Mg3Si2GeN3P3 (P31m)

Mg3Si2GeN3P3 was modelled from MgGeNSb (P3m1; itself made from AlN by substitution) by replacing Sb by P, then replacing 66.7% of the Ge by Si in an ordered pattern.

How was it computed?
Structure relaxed by PBEsol in our DFT code. Also run on that structure: the hybrid HSE06@PBE (GPAW). Relaxed separately: the machine-learned potential MACE-MPA-0.

Computing times, on virtual CPUs of a shared Intel Xeon (Granite Rapids) server
Method | k-points | One run
PBEsol (our DFT code) | 4×5×5 | 51 s on 1 CPU
r2SCAN (our DFT code) | 4×5×5 | 37 s on 1 CPU
HSE06@PBE (GPAW) | 2×3×3 | not given
MACE-MPA-0 | n/a | under 1 s on 1 CPU
One run is the wall time to compute the 12-atom cell from scratch, at fixed geometry with those k-points, plus any analysis of its bands, orbitals and charges, which differs between methods.

The HSE06@PBE k-mesh misses a band edge, which was reached by a step of 0.61 eV along the PBEsol bands.

Where are the atoms?
The crystal is trigonal, P31m (No. 157), with a = 6.080 Å, c = 6.014 Å. Its sites are N 2b (1/3, 2/3, 0.150), 1a (0, 0, 0.133); Mg 3c (0, 0.6651, 0.054); Si 2b (1/3, 2/3, 0.430); Ge 1a (0, 0, 0.435); P 3c (0, 0.6554, 0.610). Mg has 3 N at 2.09 to 2.10 and 1 P at 2.67 Å; Si has 1 N at 1.68 and 3 P at 2.27 Å; Ge has 1 N at 1.81 and 3 P at 2.34 Å.

What is known of its stability?
At 0 K, PBEsol finds no imaginary vibration at the zone centre.

What does the calculation predict?
Property | Method and value
Band gap (eV) | PBEsol gives 1.57, HSE06@PBE gives 2.48
Volume per atom (Å³) | PBEsol gives 16.04, MACE-MPA-0 gives 15.81
Mean static permittivity | PBEsol gives 10.6
Bulk modulus (GPa) | PBEsol gives 87, MACE-MPA-0 gives 98
Harmonic-mean hole mass (m_e) | PBEsol gives 0.39
Mean electronic permittivity | PBEsol gives 7.50

In PBEsol the gap is indirect; the valence edge is mainly P p and N p. Local-orbital PBE in the program CP2K has no result, as it failed a test of convergence.